Computed properties of IrNi2Cu2 (R-3m)

IrNi2Cu2 was built from CoNi2Cu2 (R-3m; itself made from Ni by substitution) by replacing Co by Ir.

VASP relaxed the cell in PBEsol, with PBE PAW potentials (Ni, Cu, Ir), a 500 eV cutoff, Gaussian smearing of 0.1 eV. That geometry also served for r2SCAN (VASP). A copy was also relaxed with the machine-learned potential PET-OMat-S.

Computing times, on virtual CPUs of a shared server
Method | k-points | One run
PBEsol (VASP) | 16×16×16 | 88 s on 8 CPUs
r2SCAN (VASP) | 16×16×16 | 6.6 min on 8 CPUs
PET-OMat-S | n/a | under 1 s on 1 CPU
One run is the wall time to compute the 5-atom cell from scratch, at fixed geometry with those k-points, plus any analysis of its bands, orbitals and charges, which differs between methods.

The density of states is a broadened average over interpolated bands, and can be 20% or more from the value at the Fermi level itself. The properties listed below are for a state with no moment on Ni.

Formation energy (eV/atom): PBEsol gives 0.043, PET-OMat-S gives 0.040
Volume per atom (Å³): PBEsol gives 11.75, PET-OMat-S gives 12.18
Bulk modulus (GPa): PET-OMat-S gives 192
Density of states at E_F (states/eV per atom): PBEsol gives 1.04, r2SCAN gives 0.94

It has no band gap in PBEsol, and the states at the Fermi level are mainly Ni d and Ir d.

At 0 K, PET-OMat-S finds no imaginary vibration in a supercell of 80 atoms. In PBEsol it is unstable against its elements.

The crystal is trigonal (R-3m). Its primitive cell in fractional coordinates:
a, b, c = 2.588, 2.588, 10.236 Å; α, β, γ = 90°, 97.26°, 120°
Ir 0 0.5 0.5
Ni 0.8027 0.9013 0.704
Ni 0.1973 0.0987 0.296
Cu 0.4 0.7 0.1001
Cu 0.6 0.3 0.8999